Monoclinic Pb4S3Se from first principles

The starting structure is that of PbS (Fm-3m), with 1/4 of the S replaced by Se in one ordered arrangement.

How was it computed?
Structure relaxed by HSE06 in our DFT code. Relaxed separately: r2SCAN (our DFT code) and the machine-learned potential PET-OMat-S.

Computing times, on virtual CPUs of a shared AMD EPYC server
Method | k-points | One run
HSE06 (our DFT code) | 3×6×2 | 57 s on 4 CPUs
HSE06 (VASP) | 2×5×2 | not given
r2SCAN (our DFT code) | 3×6×2 | 83 s on 1 CPU
MS0 (VASP) | 3×6×2 | not given
MS2 (VASP) | 3×6×2 | not given
N12-SX (VASP) | 2×4×1 | not given
PET-OMat-S | n/a | under 1 s on 1 CPU
One run is the wall time to compute the 16-atom cell from scratch, at fixed geometry with those k-points, plus any analysis of its bands, orbitals and charges, which differs between methods. Semilocal runs correct the energies, forces and stresses of HSE06 (VASP) for a coarse k-mesh, and a single run's time leaves them out.

Spin-orbit coupling is left out of the properties listed below, though the crystal holds Pb. The formation energy's elemental references include the S8 molecule.

Where are the atoms?
The crystal is monoclinic (P21/m). Its primitive cell in fractional coordinates:
a, b, c = 8.517, 4.257, 12.768 Å; α, β, γ = 90°, 109.44°, 90°
S 0.563 0.75 0.3739
S 0.9351 0.25 0.6218
S 0.3124 0.75 0.8742
S 0.6876 0.25 0.1258
S 0.0649 0.75 0.3782
S 0.437 0.25 0.6261
Se 0.8124 0.75 0.8746
Se 0.1876 0.25 0.1254
Pb 0.6861 0.75 0.6212
Pb 0.068 0.25 0.8709
Pb 0.4451 0.75 0.126
Pb 0.8125 0.25 0.3762
Pb 0.1875 0.75 0.6238
Pb 0.5549 0.25 0.874
Pb 0.932 0.75 0.1291
Pb 0.3139 0.25 0.3788

What is known of its stability?
The polar vibrations of monochalcogenides of Ge, Sn or Pb are sensitive to the pseudopotential, the basis and, with a narrow gap or none, the k-mesh. Under one functional, two programs can differ on them by tens of cm⁻¹, and even on whether the cell is stable, so a difference between methods needn't come from the functional. At 0 K, PBEsol in our DFT code finds no imaginary vibration at the zone centre.

What does the calculation predict?
Method | Band gap (eV) | Formation energy (eV/atom) | Volume per atom (Å³) | Bulk modulus (GPa)
HSE06 | 0.83 | −0.575 | 27.29 | n/a
r2SCAN | 0.67 | −0.685 | 27.37 | n/a
PET-OMat-S | n/a | −0.553 | 27.81 | 49

In HSE06 the gap is direct. PBEsol in our DFT code disagrees on the band gap, giving 0.18 eV. LDA in the program VASP disagrees on the band gap, giving 0.25 eV.